Crystal record: SrCu2SiSe2Te2 (C2)

SrCu2SiSe2Te2 was modelled from BaAg2SiSe2Te2 (C2) by replacing Ag by Cu, then replacing Ba by Sr.

How was it computed?
HSE06: hybrid DFT (our DFT code), gave the structure
r2SCAN: meta-GGA DFT (our DFT code), relaxed for itself
PET-MAD-S 1.6: machine-learned potential, relaxed for itself

Computing times, on virtual CPUs of a shared AMD EPYC server
Method | k-points | One run
HSE06 (our DFT code) | 3×3×3 | 81 s on 1 CPU
r2SCAN (our DFT code) | 5×5×5 | 1.8 min on 1 CPU
r2SCAN+rVV10 (our DFT code) | 5×5×5 | 57 s on 1 CPU
DSH (VASP) | 3×3×3 | not given
PET-MAD-S 1.6 | n/a | under 1 s on 1 CPU
One run is the wall time to compute the 8-atom cell from scratch, at fixed geometry with those k-points, plus any analysis of its bands, orbitals and charges, which differs between methods. One run of DSH (VASP) leaves out the run for its permittivity. Semilocal runs correct the energies, forces and stresses of HSE06 (our DFT code) for a coarse k-mesh, and a single run's time leaves them out.

Spin-orbit coupling is left out of the properties listed below, though the crystal holds Te. The HSE06 k-mesh is coarse, which can put its gap about 0.05 eV off.

Where are the atoms?
The crystal is monoclinic (C2). Its primitive cell in extended XYZ format, in Å:
8
Lattice="4.6915 -4.3949 0.269 4.6915 4.3949 0.269 -4.2458 0 4.8553" pbc="T T T"
Si 2.569 -2.684 2.697
Se -0.264 0.404 2.213
Se 5.402 0.404 3.18
Cu 4.691 3.635 0.269
Cu 4.691 -2.638 0.269
Te 2.628 -1.212 4.732
Te 2.509 -1.212 0.661
Sr 2.569 1.795 2.697

What does the calculation predict?
Property | Method and value
Band gap (eV) | HSE06 gives 1.71, r2SCAN gives 1.06
Formation energy (eV/atom) | HSE06 gives −0.721, r2SCAN gives −0.675, PET-MAD-S 1.6 gives −0.681
Volume per atom (Å³) | HSE06 gives 26.28, r2SCAN gives 26.07, PET-MAD-S 1.6 gives 25.88
Bulk modulus (GPa) | PET-MAD-S 1.6 gives 33
Harmonic-mean electron mass (m_e) | r2SCAN gives 0.433

In HSE06 the gap is indirect. Local-orbital PBEsol in the program CP2K disagrees on the band gap, giving 0.53 eV. vdW-DF3-opt2 typically makes a semiconductor's gap 1.2 eV too narrow. VdW-DF3-opt2 in the program Quantum ESPRESSO disagrees on the band gap, giving 0.55 eV.

What is known of its stability?
At 0 K, HSE06 finds no imaginary vibration at the zone centre.